Relaxed structures: NbMoSe4

One point defect at a time was put into a sheet of NbMoSe4: Se vacancy (next to 2 Mo and 1 Nb); Mo vacancy; Nb vacancy. The perfect cell has 36 atoms. Its lattice was held, and the atoms relaxed.

A sheet of NbMoSe4, relaxed in r2SCAN:
36
Lattice="5.9099 10.2395 0 -11.8197 0 0 0 0 16.4136" pbc="T T F"
Se -6.883 1.707 6.537
Se -0.974 1.707 6.537
Se -6.883 5.12 6.537
Se -0.974 5.12 6.537
Se -6.883 8.533 6.537
Se -0.974 8.533 6.537
Se -9.887 0 6.583
Se -3.977 0 6.583
Se -3.977 3.413 6.583
Se 1.933 3.413 6.583
Se -3.977 6.826 6.583
Se 1.933 6.826 6.583
Nb -7.852 0 8.207
Nb -1.942 0 8.207
Mo -4.965 1.707 8.207
Mo 0.945 1.707 8.207
Nb -7.852 3.413 8.207
Nb -1.942 3.413 8.207
Mo -4.965 5.12 8.207
Mo 0.945 5.12 8.207
Nb -7.852 6.826 8.207
Nb -1.942 6.826 8.207
Mo -4.965 8.533 8.207
Mo 0.945 8.533 8.207
Se -9.887 0 9.832
Se -3.977 0 9.832
Se -3.977 3.413 9.832
Se 1.933 3.413 9.832
Se -3.977 6.826 9.832
Se 1.933 6.826 9.832
Se -6.883 1.707 9.878
Se -0.974 1.707 9.878
Se -6.883 5.12 9.878
Se -0.974 5.12 9.878
Se -6.883 8.533 9.878
Se -0.974 8.533 9.878

A sheet of NbMoSe4, relaxed in r2SCAN+D3(BJ)-ATM:
36
Lattice="5.8839 10.1942 0 -11.7679 0 0 0 0 16.4136" pbc="T T F"
Se -6.854 1.699 6.532
Se -0.97 1.699 6.532
Se -6.854 5.097 6.532
Se -0.97 5.097 6.532
Se -6.854 8.495 6.532
Se -0.97 8.495 6.532
Se -9.843 0 6.581
Se -3.959 0 6.581
Se -3.959 3.398 6.581
Se 1.925 3.398 6.581
Se -3.959 6.796 6.581
Se 1.925 6.796 6.581
Nb -7.816 0 8.207
Nb -1.932 0 8.207
Mo -4.945 1.699 8.207
Mo 0.939 1.699 8.207
Nb -7.816 3.398 8.207
Nb -1.932 3.398 8.207
Mo -4.945 5.097 8.207
Mo 0.939 5.097 8.207
Nb -7.816 6.796 8.207
Nb -1.932 6.796 8.207
Mo -4.945 8.495 8.207
Mo 0.939 8.495 8.207
Se -9.843 0 9.834
Se -3.959 0 9.834
Se -3.959 3.398 9.834
Se 1.925 3.398 9.834
Se -3.959 6.796 9.834
Se 1.925 6.796 9.834
Se -6.854 1.699 9.883
Se -0.97 1.699 9.883
Se -6.854 5.097 9.883
Se -0.97 5.097 9.883
Se -6.854 8.495 9.883
Se -0.97 8.495 9.883

A neutral Se vacancy (next to 2 Mo and 1 Nb) in a sheet of NbMoSe4, 36-atom cell, relaxed in r2SCAN:
35
Lattice="5.9099 10.2395 0 -11.8197 0 0 0 0 16.4136" pbc="T T F"
Se -6.886 1.704 6.53
Se -0.976 8.535 6.53
Se -3.945 0 6.598
Se -0.945 1.708 6.55
Se -3.986 3.404 6.576
Se 1.92 3.448 6.56
Se -6.908 5.075 6.552
Se -0.998 5.164 6.552
Se -3.989 6.791 6.56
Se 1.924 6.836 6.576
Se -6.855 8.532 6.55
Nb -1.887 0 8.229
Mo -4.944 1.707 8.209
Nb -7.926 3.381 8.231
Nb -1.973 3.453 8.2
Mo -4.96 5.101 8.208
Mo 0.95 5.138 8.208
Nb -7.883 6.786 8.2
Nb -2.016 6.858 8.231
Mo 0.966 8.532 8.209
Nb -7.623 0 8.261
Mo 0.871 1.933 8.254
Mo -5.038 8.306 8.254
Se -9.885 0 9.287
Se -3.947 0 9.83
Se -3.976 3.409 9.84
Se 1.934 6.83 9.84
Se -6.831 1.722 9.938
Se -0.999 1.766 9.919
Se 1.916 3.491 9.913
Se -6.9 5.089 9.878
Se -0.991 5.15 9.878
Se -3.994 6.748 9.913
Se -6.909 8.474 9.919
Se -0.921 8.518 9.938

A neutral Se vacancy (next to 2 Mo and 1 Nb) in a sheet of NbMoSe4, 36-atom cell, relaxed in PBEsol:
35
Lattice="5.8052 10.0609 0 -11.6103 0 0 0 0 16.4136" pbc="T T F"
Se -6.754 1.679 6.513
Se -0.924 1.677 6.532
Se 1.888 3.381 6.544
Se -6.781 4.991 6.529
Se -0.976 5.07 6.529
Se -3.917 6.68 6.544
Se -6.73 8.384 6.532
Se -0.949 8.382 6.513
Se -3.872 0 6.572
Se -3.91 3.353 6.56
Se 1.895 6.707 6.56
Nb -7.508 0 8.246
Nb -1.859 0 8.231
Mo -4.843 1.672 8.202
Nb -7.783 3.332 8.229
Nb -1.934 3.39 8.199
Mo -4.878 5.021 8.207
Mo 0.927 5.04 8.207
Nb -7.739 6.671 8.199
Nb -1.978 6.729 8.229
Mo 0.962 8.389 8.202
Mo 0.841 1.911 8.268
Mo -4.964 8.15 8.268
Se -9.729 0 9.335
Se -3.886 0 9.846
Se -3.905 3.354 9.849
Se 1.9 6.706 9.849
Se -6.704 1.69 9.936
Se -0.998 1.735 9.947
Se 1.889 3.439 9.932
Se -6.773 5.008 9.899
Se -0.968 5.053 9.899
Se -3.916 6.622 9.932
Se -6.803 8.326 9.947
Se -0.899 8.371 9.936

A neutral Se vacancy (next to 2 Mo and 1 Nb) in a sheet of NbMoSe4, 36-atom cell, relaxed in r2SCAN+D3(BJ)-ATM:
35
Lattice="5.8839 10.1942 0 -11.7679 0 0 0 0 16.4136" pbc="T T F"
Se -6.859 1.696 6.526
Se -0.938 1.698 6.545
Se -6.877 5.054 6.547
Se -0.993 5.14 6.547
Se -6.822 8.496 6.545
Se -0.975 8.498 6.526
Se -3.927 0 6.592
Se -3.967 3.39 6.572
Se 1.913 3.428 6.557
Se -3.971 6.766 6.557
Se 1.917 6.805 6.572
Nb -1.879 0 8.229
Mo -4.923 1.698 8.207
Nb -7.89 3.368 8.231
Nb -1.962 3.436 8.199
Mo -4.938 5.081 8.207
Mo 0.945 5.113 8.207
Nb -7.846 6.758 8.199
Nb -2.006 6.827 8.231
Mo 0.961 8.496 8.207
Nb -7.596 0 8.261
Mo 0.867 1.922 8.257
Mo -5.017 8.272 8.257
Se -9.844 0 9.308
Se -3.932 0 9.832
Se -3.958 3.395 9.841
Se 1.926 6.8 9.841
Se -6.802 1.714 9.939
Se -0.996 1.756 9.924
Se 1.909 3.475 9.916
Se -6.869 5.069 9.882
Se -0.985 5.125 9.882
Se -3.975 6.719 9.916
Se -6.88 8.438 9.924
Se -0.918 8.48 9.939

A neutral Mo vacancy in a sheet of NbMoSe4, 36-atom cell, relaxed in r2SCAN:
35
Lattice="5.9099 10.2395 0 -11.8197 0 0 0 0 16.4136" pbc="T T F"
Se -1.175 1.707 6.375
Se -6.886 5.17 6.497
Se -0.976 8.483 6.497
Se -6.873 1.707 6.555
Se -4.012 3.45 6.578
Se -0.929 5.06 6.574
Se -3.947 6.789 6.551
Se 1.963 6.864 6.551
Se -6.838 8.593 6.574
Se 1.898 10.202 6.578
Se -9.874 0.033 6.716
Se 1.945 3.38 6.716
Nb -1.995 0.163 8.207
Mo -4.899 1.707 8.207
Nb -1.995 3.25 8.207
Nb -7.789 3.488 8.207
Mo -4.985 5.135 8.207
Mo 1.011 5.193 8.207
Nb -7.853 6.841 8.207
Nb -1.943 6.812 8.207
Mo -4.899 8.459 8.207
Mo 0.925 8.518 8.207
Nb -1.879 10.165 8.207
Se -9.874 0.033 9.699
Se 1.945 3.38 9.699
Se -4.012 3.45 9.836
Se -0.929 5.06 9.841
Se -6.838 8.593 9.841
Se 1.898 10.202 9.836
Se -6.873 1.707 9.86
Se -6.886 5.17 9.918
Se -3.947 6.789 9.864
Se 1.963 6.864 9.864
Se -0.976 8.483 9.918
Se -1.175 1.707 10.04

A neutral Mo vacancy in a sheet of NbMoSe4, 36-atom cell, relaxed in PBEsol:
35
Lattice="5.8052 10.0609 0 -11.6103 0 0 0 0 16.4136" pbc="T T F"
Se -1.103 1.677 6.376
Se -6.75 1.677 6.538
Se -0.92 4.981 6.548
Se -6.762 5.075 6.485
Se -3.881 6.68 6.542
Se 1.924 6.735 6.542
Se -0.957 8.34 6.485
Se -6.725 8.434 6.548
Se -3.926 3.382 6.566
Se 1.879 10.032 6.566
Se -9.731 0.075 6.727
Se 1.879 3.279 6.727
Nb -1.937 0.146 8.207
Mo -4.812 1.677 8.207
Nb -1.937 3.208 8.207
Nb -7.65 3.418 8.207
Mo -4.887 5.041 8.207
Mo 0.966 5.094 8.207
Nb -7.719 6.728 8.207
Nb -1.914 6.687 8.207
Mo -4.839 8.321 8.207
Mo 0.918 8.373 8.207
Nb -1.845 9.997 8.207
Se -9.731 0.075 9.688
Se 1.879 3.279 9.688
Se -3.926 3.382 9.849
Se 1.879 10.032 9.849
Se -6.75 1.677 9.877
Se -0.92 4.981 9.867
Se -6.762 5.075 9.93
Se -3.881 6.68 9.873
Se 1.924 6.735 9.873
Se -0.957 8.34 9.93
Se -6.725 8.434 9.867
Se -1.103 1.677 10.039

A neutral Mo vacancy in a sheet of NbMoSe4, 36-atom cell, relaxed in r2SCAN+D3(BJ)-ATM:
35
Lattice="5.8839 10.1942 0 -11.7679 0 0 0 0 16.4136" pbc="T T F"
Se -1.155 1.699 6.376
Se -6.858 5.144 6.493
Se -0.974 8.448 6.493
Se -6.842 1.699 6.552
Se -3.992 3.434 6.576
Se -0.925 5.039 6.57
Se -3.93 6.762 6.55
Se 1.954 6.83 6.55
Se -6.809 8.553 6.57
Se 1.892 10.158 6.576
Se -9.838 0.047 6.715
Se 1.93 3.351 6.715
Nb -1.982 0.161 8.207
Mo -4.876 1.699 8.207
Nb -1.982 3.237 8.207
Nb -7.758 3.469 8.207
Mo -4.964 5.112 8.207
Mo 1.004 5.164 8.207
Nb -7.817 6.809 8.207
Nb -1.934 6.784 8.207
Mo -4.88 8.428 8.207
Mo 0.92 8.48 8.207
Nb -1.874 10.123 8.207
Se -9.838 0.047 9.7
Se 1.93 3.351 9.7
Se -3.992 3.434 9.839
Se -0.925 5.039 9.844
Se -6.809 8.553 9.844
Se 1.892 10.158 9.839
Se -6.842 1.699 9.863
Se -6.858 5.144 9.922
Se -3.93 6.762 9.865
Se 1.954 6.83 9.865
Se -0.974 8.448 9.922
Se -1.155 1.699 10.038

A neutral Nb vacancy in a sheet of NbMoSe4, 36-atom cell, relaxed in r2SCAN:
35
Lattice="5.9099 10.2395 0 -11.8197 0 0 0 0 16.4136" pbc="T T F"
Se -0.999 1.699 6.511
Se -3.935 3.453 6.494
Se -0.936 5.068 6.476
Se -6.846 5.172 6.476
Se 1.975 6.786 6.494
Se 4.911 8.54 6.511
Se -3.97 0 6.553
Se 1.916 3.402 6.577
Se -3.994 6.837 6.577
Se -9.968 0 6.651
Se -6.948 1.617 7.012
Se -1.038 8.623 7.012
Nb -1.951 0 8.207
Mo 0.87 1.731 8.207
Mo -4.704 1.809 8.207
Nb -2.001 3.389 8.207
Nb -7.895 3.688 8.207
Mo -4.919 5.07 8.207
Mo 0.991 5.169 8.207
Nb -1.985 6.551 8.207
Nb 3.909 6.851 8.207
Mo 1.206 8.431 8.207
Mo -5.039 8.509 8.207
Se -6.948 1.617 9.403
Se -1.038 8.623 9.403
Se -9.968 0 9.764
Se 1.916 3.402 9.838
Se -3.994 6.837 9.838
Se -3.97 0 9.862
Se -0.999 1.699 9.904
Se -3.935 3.453 9.92
Se -0.936 5.068 9.939
Se -6.846 5.172 9.939
Se 1.975 6.786 9.92
Se 4.911 8.54 9.904

A neutral Nb vacancy in a sheet of NbMoSe4, 36-atom cell, relaxed in PBEsol:
35
Lattice="5.8052 10.0609 0 -11.6103 0 0 0 0 16.4136" pbc="T T F"
Se -0.984 1.673 6.498
Se -3.896 3.387 6.507
Se -0.936 5.011 6.489
Se -6.742 5.05 6.489
Se 1.909 6.674 6.507
Se 4.822 8.387 6.498
Se -3.924 0 6.552
Se 1.889 3.346 6.554
Se -3.916 6.715 6.554
Se -9.619 0 6.817
Se -6.807 1.559 6.823
Se -1.002 8.502 6.823
Nb -1.918 0 8.207
Mo -4.71 1.75 8.207
Mo 0.844 1.756 8.207
Nb -1.963 3.345 8.207
Nb -7.739 3.495 8.207
Mo -4.846 5.001 8.207
Mo 0.959 5.06 8.207
Nb -1.933 6.566 8.207
Nb 3.842 6.716 8.207
Mo -4.962 8.305 8.207
Mo 1.095 8.311 8.207
Se -9.619 0 9.598
Se -6.807 1.559 9.591
Se -1.002 8.502 9.591
Se -3.924 0 9.863
Se -0.984 1.673 9.916
Se 1.889 3.346 9.861
Se -3.896 3.387 9.908
Se -0.936 5.011 9.925
Se -6.742 5.05 9.925
Se -3.916 6.715 9.861
Se 1.909 6.674 9.908
Se 4.822 8.387 9.916

A neutral Nb vacancy in a sheet of NbMoSe4, 36-atom cell, relaxed in r2SCAN+D3(BJ)-ATM:
35
Lattice="5.8839 10.1942 0 -11.7679 0 0 0 0 16.4136" pbc="T T F"
Se -3.954 0 6.549
Se -0.993 1.691 6.508
Se -3.919 3.435 6.491
Se -0.931 5.046 6.472
Se -6.815 5.149 6.472
Se 1.965 6.759 6.491
Se 4.891 8.504 6.508
Se 1.908 3.388 6.573
Se -3.976 6.806 6.573
Se -9.912 0 6.651
Se -6.924 1.605 7.01
Se -1.04 8.589 7.01
Nb -1.943 0 8.207
Mo 0.871 1.723 8.207
Mo -4.686 1.798 8.207
Nb -1.993 3.373 8.207
Nb -7.861 3.673 8.207
Mo -4.896 5.046 8.207
Mo 0.988 5.148 8.207
Nb -1.977 6.521 8.207
Nb 3.891 6.821 8.207
Mo 1.197 8.396 8.207
Mo -5.013 8.471 8.207
Se -6.924 1.605 9.405
Se -1.04 8.589 9.405
Se -9.912 0 9.764
Se 1.908 3.388 9.842
Se -3.976 6.806 9.842
Se -3.954 0 9.866
Se -0.993 1.691 9.907
Se -3.919 3.435 9.923
Se -0.931 5.046 9.942
Se -6.815 5.149 9.942
Se 1.965 6.759 9.923
Se 4.891 8.504 9.907
